Computed properties of Lu2ZrRh (P4/mmm)

This crystal was derived from Hf2ZrRh (P4/mmm) by replacing Hf by Lu.

Our DFT code relaxed the cell in r2SCAN, with our DFT code's soft PAW datasets, plane waves to 500 eV, Gaussian smearing of 0.1 eV. A copy was also relaxed with the hybrid HSE06 (our DFT code), PBEsol (our DFT code) and the machine-learned potential PET-OMat-S.

Computing times, on virtual CPUs of a shared AMD EPYC server
Method | k-points | One run
r2SCAN (our DFT code) | 12×12×6 | 62 s on 1 CPU
r2SCAN (VASP) | 12×12×6 | not given
PBEsol (our DFT code) | 12×12×6 | 38 s on 1 CPU
MS2 (VASP) | 12×12×6 | not given
HSE06 (our DFT code) | 10×10×5 | 43 s on 6 CPUs
PET-OMat-S | n/a | under 1 s on 1 CPU
PBEsol+DMFT (w2dynamics) | 14×14×6 | not given
One run is the wall time to compute the 4-atom cell from scratch, at fixed geometry with those k-points, plus any analysis of its bands, orbitals and charges, which differs between methods. DMFT's k-points and times are for primitive cells, which can have fewer atoms, and one run covers its bands and all the iterations of its loop.

The Fermi velocity is from interpolated bands, which at times puts it 10 to 20% too low. HSE06 tends to make a metal's bands too wide and its moments too large, so a GGA is often nearer to measurement. The density of states is a broadened average over interpolated bands, and can be 20% or more from the value at the Fermi level itself.

The crystal is tetragonal, P4/mmm (No. 123), with a = 3.373 Å, c = 7.823 Å. Its sites are Zr 1c (1/2, 1/2, 0); Rh 1d (1/2, 1/2, 1/2); Lu 2g (0, 0, 0.294).

At 0 K, r2SCAN finds no imaginary vibration at the zone centre.

Property | r2SCAN | HSE06 | PBEsol | PET-OMat-S
Formation energy (eV/atom) | −0.450 | −0.477 | −0.398 | −0.442
Volume per atom (Å³) | 22.26 | 22.61 | 21.46 | 22.50
Bulk modulus (GPa) | n/a | 85 | 89 | 82
Density of states at E_F (states/eV per atom) | 0.97 | 0.85 | 1.04 | n/a
Shear modulus (GPa) | n/a | n/a | 36 | 35
Debye temperature from elasticity (K) | n/a | n/a | 223 | 220
Highest phonon at Γ (cm⁻¹) | 133 | 133 | 135 | 133
Mean Fermi velocity (10⁵ m/s) | 3.0 | 3.4 | 2.9 | n/a

It has no band gap in r2SCAN, and the states at the Fermi level are mainly Zr d and Lu d. It has none in HSE06 either. Dynamical mean-field theory (PBEsol+DMFT in w2dynamics; U = 4.5 eV and J = 0.67 eV on Rh d; no 4f states) describes the paramagnet at 600 K. Such results depend on U and J. The paramagnet is a Fermi liquid. It has a mass enhancement of 1.0 and no large unscreened d moment.